Relaxed structures: MgPd2Sb

In MgPd2Sb, a fraction x of the Pd atoms was replaced by Ni. Every composition used one cell of 12 atoms with 6 of these sites, and the atoms and the lattice relaxed.

MgPd2Sb (Immm), relaxed in r2SCAN (our DFT code):
{"group": "Immm", "cell": {"a": 4.589, "b": 4.602, "c": 6.473}, "sites": [["Mg", "2a", 0, 0, 0], ["Pd", "4j", 0, 0.5, 0.2504], ["Sb", "2c", 0, 0, 0.5]]}

MgPd2Sb (Immm), relaxed in PBEsol (our DFT code):
{"group": "Immm", "cell": {"a": 4.564, "b": 4.577, "c": 6.435}, "sites": [["Mg", "2a", 0, 0, 0], ["Pd", "4j", 0, 0.5, 0.2503], ["Sb", "2c", 0, 0, 0.5]]}

MgPd2Sb (Immm), relaxed in optB86b-vdW (VASP):
{"group": "Immm", "cell": {"a": 4.599, "b": 4.611, "c": 6.486}, "sites": [["Mg", "2a", 0, 0, 0], ["Pd", "4j", 0, 0.5, 0.2504], ["Sb", "2c", 0, 0, 0.5]]}

MgPd2Sb (Immm), relaxed in GAM (VASP):
{"group": "Immm", "cell": {"a": 4.635, "b": 4.642, "c": 6.543}, "sites": [["Mg", "2a", 0, 0, 0], ["Pd", "4j", 0, 0.5, 0.25], ["Sb", "2c", 0, 0, 0.5]]}

MgPd2Sb (Immm), relaxed in HSE06 (our DFT code):
{"group": "Immm", "cell": {"a": 4.581, "b": 4.593, "c": 6.474}, "sites": [["Mg", "2a", 0, 0, 0], ["Pd", "4j", 0, 0.5, 0.2505], ["Sb", "2c", 0, 0, 0.5]]}

MgPd2Sb (Immm), relaxed in BLYP (SIESTA):
{"group": "Immm", "cell": {"a": 4.749, "b": 4.751, "c": 6.706}, "sites": [["Mg", "2a", 0, 0, 0], ["Pd", "4j", 0, 0.5, 0.2504], ["Sb", "2c", 0, 0, 0.5]]}

Mg3Ni2Pd4Sb3 (Imm2), relaxed in PBEsol (our DFT code):
{"group": "Imm2", "cell": {"a": 4.494, "b": 13.443, "c": 6.363}, "sites": [["Mg", "2a", 0, 0, 0.9968], ["Mg", "4d", 0, 0.3335, 0.0012], ["Ni", "4d", 0, 0.1664, 0.7555], ["Pd", "2b", 0, 0.5, 0.2588], ["Pd", "2b", 0, 0.5, 0.7443], ["Pd", "4d", 0, 0.1625, 0.243], ["Sb", "2a", 0, 0, 0.5151], ["Sb", "4d", 0, 0.3265, 0.4928]]}

Mg3Ni2Pd4Sb3 (Imm2), relaxed in GAM (VASP):
{"group": "Imm2", "cell": {"a": 4.557, "b": 13.644, "c": 6.436}, "sites": [["Mg", "2a", 0, 0, 0.0054], ["Mg", "4d", 0, 0.3319, 0.9975], ["Ni", "4d", 0, 0.1665, 0.2483], ["Pd", "2b", 0, 0.5, 0.2521], ["Pd", "2b", 0, 0.5, 0.745], ["Pd", "4d", 0, 0.1629, 0.7532], ["Sb", "2a", 0, 0, 0.4864], ["Sb", "4d", 0, 0.328, 0.5065]]}

Mg3Ni4Pd2Sb3 (Imm2), relaxed in PBEsol (our DFT code):
{"group": "Imm2", "cell": {"a": 4.401, "b": 13.191, "c": 6.259}, "sites": [["Mg", "2a", 0, 0, 0.9984], ["Mg", "4d", 0, 0.3319, 0.0009], ["Ni", "2b", 0, 0.5, 0.2339], ["Ni", "2b", 0, 0.5, 0.7684], ["Ni", "4d", 0, 0.1678, 0.7458], ["Pd", "4d", 0, 0.1665, 0.2545], ["Sb", "2a", 0, 0, 0.5152], ["Sb", "4d", 0, 0.3417, 0.4908]]}

Mg3Ni4Pd2Sb3 (Imm2), relaxed in optB86b-vdW (VASP):
{"group": "Imm2", "cell": {"a": 4.439, "b": 13.3, "c": 6.308}, "sites": [["Mg", "2b", 0, 0.5, 0.9988], ["Mg", "4d", 0, 0.1681, 0.0007], ["Ni", "2a", 0, 0, 0.2339], ["Ni", "2a", 0, 0, 0.7685], ["Ni", "4d", 0, 0.3318, 0.7455], ["Pd", "4d", 0, 0.3334, 0.2547], ["Sb", "2b", 0, 0.5, 0.5157], ["Sb", "4d", 0, 0.1581, 0.4907]]}

Mg3Ni4Pd2Sb3 (Imm2), relaxed in GAM (VASP):
{"group": "Imm2", "cell": {"a": 4.453, "b": 13.342, "c": 6.312}, "sites": [["Mg", "2a", 0, 0, 0.0046], ["Mg", "4d", 0, 0.3341, 0.9974], ["Ni", "2b", 0, 0.5, 0.242], ["Ni", "2b", 0, 0.5, 0.7571], ["Ni", "4d", 0, 0.1692, 0.2525], ["Pd", "4d", 0, 0.1662, 0.7476], ["Sb", "2a", 0, 0, 0.4851], ["Sb", "4d", 0, 0.34, 0.5081]]}

Mg3Ni4Pd2Sb3 (Imm2), relaxed in HSE06 (our DFT code):
{"group": "Imm2", "cell": {"a": 4.402, "b": 13.219, "c": 6.271}, "sites": [["Mg", "2a", 0, 0, 0.0016], ["Mg", "4d", 0, 0.3322, 0.9991], ["Ni", "2b", 0, 0.5, 0.2319], ["Ni", "2b", 0, 0.5, 0.7671], ["Ni", "4d", 0, 0.1665, 0.2528], ["Pd", "4d", 0, 0.1664, 0.7458], ["Sb", "2a", 0, 0, 0.4842], ["Sb", "4d", 0, 0.3417, 0.5099]]}

Mg3Ni4Pd2Sb3 (Imm2), relaxed in BLYP (SIESTA):
{"group": "Imm2", "cell": {"a": 4.548, "b": 13.732, "c": 6.5}, "sites": [["Mg", "2a", 0, 0, 0.9959], ["Mg", "4d", 0, 0.3297, 0.0029], ["Ni", "2b", 0, 0.5, 0.2248], ["Ni", "2b", 0, 0.5, 0.773], ["Ni", "4d", 0, 0.1615, 0.249], ["Pd", "4d", 0, 0.1676, 0.7452], ["Sb", "2a", 0, 0, 0.485], ["Sb", "4d", 0, 0.3442, 0.5135]]}

Mg3Ni5PdSb3 (Imm2), relaxed in PBEsol (our DFT code):
{"group": "Imm2", "cell": {"a": 4.349, "b": 13.029, "c": 6.195}, "sites": [["Mg", "2b", 0, 0.5, 0.0033], ["Mg", "4d", 0, 0.1658, 0.9983], ["Ni", "2a", 0, 0, 0.741], ["Ni", "4d", 0, 0.3326, 0.2424], ["Ni", "4d", 0, 0.3349, 0.7592], ["Pd", "2a", 0, 0, 0.2578], ["Sb", "2b", 0, 0.5, 0.4839], ["Sb", "4d", 0, 0.1737, 0.5071]]}

Mg3Ni5PdSb3 (Imm2), relaxed in GAM (VASP):
{"group": "Imm2", "cell": {"a": 4.396, "b": 13.165, "c": 6.232}, "sites": [["Mg", "2b", 0, 0.5, 0.0054], ["Mg", "4d", 0, 0.1676, 0.9973], ["Ni", "2a", 0, 0, 0.7455], ["Ni", "4d", 0, 0.3329, 0.2473], ["Ni", "4d", 0, 0.3358, 0.7534], ["Pd", "2a", 0, 0, 0.2536], ["Sb", "2b", 0, 0.5, 0.4856], ["Sb", "4d", 0, 0.1722, 0.5069]]}

MgNi2Sb (Immm), relaxed in r2SCAN (our DFT code):
{"group": "Immm", "cell": {"a": 4.318, "b": 4.327, "c": 6.105}, "sites": [["Mg", "2a", 0, 0, 0], ["Ni", "4j", 0, 0.5, 0.2502], ["Sb", "2c", 0, 0, 0.5]]}

MgNi2Sb (Immm), relaxed in PBEsol (our DFT code):
{"group": "Immm", "cell": {"a": 4.307, "b": 4.316, "c": 6.086}, "sites": [["Mg", "2a", 0, 0, 0], ["Ni", "4j", 0, 0.5, 0.2502], ["Sb", "2c", 0, 0, 0.5]]}

MgNi2Sb (Immm), relaxed in GAM (VASP):
{"group": "Immm", "cell": {"a": 4.338, "b": 4.343, "c": 6.131}, "sites": [["Mg", "2a", 0, 0, 0], ["Ni", "4j", 0, 0.5, 0.2501], ["Sb", "2c", 0, 0, 0.5]]}

MgNi2Sb (Immm), relaxed in HSE06 (our DFT code):
{"group": "Immm", "cell": {"a": 4.31, "b": 4.32, "c": 6.102}, "sites": [["Mg", "2a", 0, 0, 0], ["Ni", "4j", 0, 0.5, 0.2503], ["Sb", "2c", 0, 0, 0.5]]}

MgNi2Sb (Immm), relaxed in BLYP (SIESTA):
{"group": "Immm", "cell": {"a": 4.455, "b": 4.459, "c": 6.298}, "sites": [["Mg", "2a", 0, 0, 0], ["Ni", "4j", 0, 0.5, 0.2503], ["Sb", "2c", 0, 0, 0.5]]}
